Computed properties of Pb3Cd3S2Se4 (P-3m1)

Pb3Cd3S2Se4 was derived from Pb3Sn3S2Se4 (P-3m1; itself made from PbSe by substitution) by replacing Sn by Cd.

How was it computed?
GPAW relaxed the cell in PBEsol, with GPAW's PBE PAW data sets, plane waves to 550 eV, Gaussian smearing of 0.02 eV. A copy was also relaxed with the hybrid HSE06 (VASP) and the machine-learned potential PET-OMat-S.

Computing times, on virtual CPUs of a shared Intel Xeon server
Method | k-points | One run
PBEsol (GPAW) | 7×7×1 | 1.9 min on 2 CPUs
r2SCAN (VASP) | 7×7×1 | not given
OFR2 (VASP) | 7×7×1 | not given
HSE06 (VASP) | 4×4×1 | not given
PET-OMat-S | n/a | under 1 s on 1 CPU
One run is the wall time to compute the 12-atom cell from scratch, at fixed geometry with those k-points, plus any analysis of its bands, orbitals and charges, which differs between methods. Semilocal runs correct the energies, forces and stresses of HSE06 (VASP) for a coarse k-mesh, and a single run's time leaves them out.

A machine-learned potential finds that this structure, once disturbed, distorts and gains at least 13 meV per atom. Spin-orbit coupling is left out of the properties listed below, though the crystal holds Pb. The formation energy's elemental references include the S8 molecule. The HSE06 k-mesh is coarse, which can put its gap about 0.1 eV off.

Where are the atoms?
{"space_group": "P-3m1 (No. 164)", "abc_angstrom": [4.092, 4.092, 20.039], "angles": [90, 90, 120], "sites": [["S", "2d", 0.6667, 0.3333, 0.0864], ["Se", "2c", 0, 0, 0.2663], ["Se", "2d", 0.3333, 0.6667, 0.4208], ["Cd", "2d", 0.6667, 0.3333, 0.343], ["Cd", "1b", 0, 0, 0.5], ["Pb", "1a", 0, 0, 0], ["Pb", "2d", 0.3333, 0.6667, 0.1729]]}

What does the calculation predict?
Property | PBEsol | HSE06 | PET-OMat-S
Band gap (eV) | 0.08 | 0.81 | n/a
Formation energy (eV/atom) | −0.512 | −0.585 | −0.514
Volume per atom (Å³) | 24.22 | 25.14 | 25.83
Bulk modulus (GPa) | 65 | n/a | n/a
Harmonic-mean electron mass (m_e) | n/a | 0.201 | n/a

What is known of its stability?
At 0 K, PBEsol finds no imaginary vibration at the zone centre, though PET-OMat-S finds it unstable, with imaginary vibration at the zone centre (down to 33i cm⁻¹).